Relaxed structures: Mo3ReSe8

In Mo3ReSe8, one Mo atom in 6 (site 1 of 3) was replaced by Ti, In or Bi. All runs used one cell of 24 atoms, in which the atoms and the lattice relaxed.

Ti substituting for Mo (site 1 of 3) in Mo3ReSe8 (Pmm2), 1 in 6, relaxed in PBE+D3(BJ) (VASP):
{"group": "Amm2", "cell": {"a": 12.344, "b": 6.604, "c": 11.403}, "sites": [["Mo", "2b", 0.5, 0, 0.0833], ["Mo", "4d", 0, 0.2497, 0.1637], ["Mo", "4e", 0.5, 0.2495, 0.3332], ["Re", "2a", 0, 0, 0.4195], ["Re", "2a", 0, 0, 0.9195], ["Se", "4c", 0.1365, 0, 0.5828], ["Se", "4c", 0.1371, 0, 0.0831], ["Se", "4c", 0.3658, 0, 0.4169], ["Se", "4c", 0.3661, 0, 0.9163], ["Se", "8f", 0.1333, 0.2495, 0.3342], ["Se", "8f", 0.3657, 0.2495, 0.6664], ["Ti", "2b", 0.5, 0, 0.5833]]}

In substituting for Mo (site 1 of 3) in Mo3ReSe8 (Pmm2), 1 in 6, relaxed in PBE+D3(BJ) (VASP):
{"group": "Amm2", "cell": {"a": 12.411, "b": 6.725, "c": 11.547}, "sites": [["In", "2b", 0.5, 0, 0.5844], ["Mo", "2b", 0.5, 0, 0.0853], ["Mo", "4d", 0, 0.2498, 0.163], ["Mo", "4e", 0.5, 0.2468, 0.332], ["Re", "2a", 0, 0, 0.4201], ["Re", "2a", 0, 0, 0.9196], ["Se", "4c", 0.134, 0, 0.5829], ["Se", "4c", 0.1345, 0, 0.0828], ["Se", "4c", 0.3606, 0, 0.4077], ["Se", "4c", 0.3702, 0, 0.9159], ["Se", "8f", 0.1301, 0.2495, 0.3347], ["Se", "8f", 0.36, 0.2358, 0.1708]]}

Bi substituting for Mo (site 1 of 3) in Mo3ReSe8 (Pmm2), 1 in 6, relaxed in PBE+D3(BJ) (VASP):
{"group": "Amm2", "cell": {"a": 12.381, "b": 6.82, "c": 11.675}, "sites": [["Bi", "2b", 0.5, 0, 0.5852], ["Mo", "2b", 0.5, 0, 0.0868], ["Mo", "4d", 0, 0.2498, 0.1636], ["Mo", "4e", 0.5, 0.2428, 0.3309], ["Re", "2a", 0, 0, 0.4198], ["Re", "2a", 0, 0, 0.9192], ["Se", "4c", 0.1327, 0, 0.583], ["Se", "4c", 0.133, 0, 0.0826], ["Se", "4c", 0.359, 0, 0.4018], ["Se", "4c", 0.3722, 0, 0.9151], ["Se", "8f", 0.1285, 0.2498, 0.3353], ["Se", "8f", 0.3585, 0.2262, 0.1735]]}
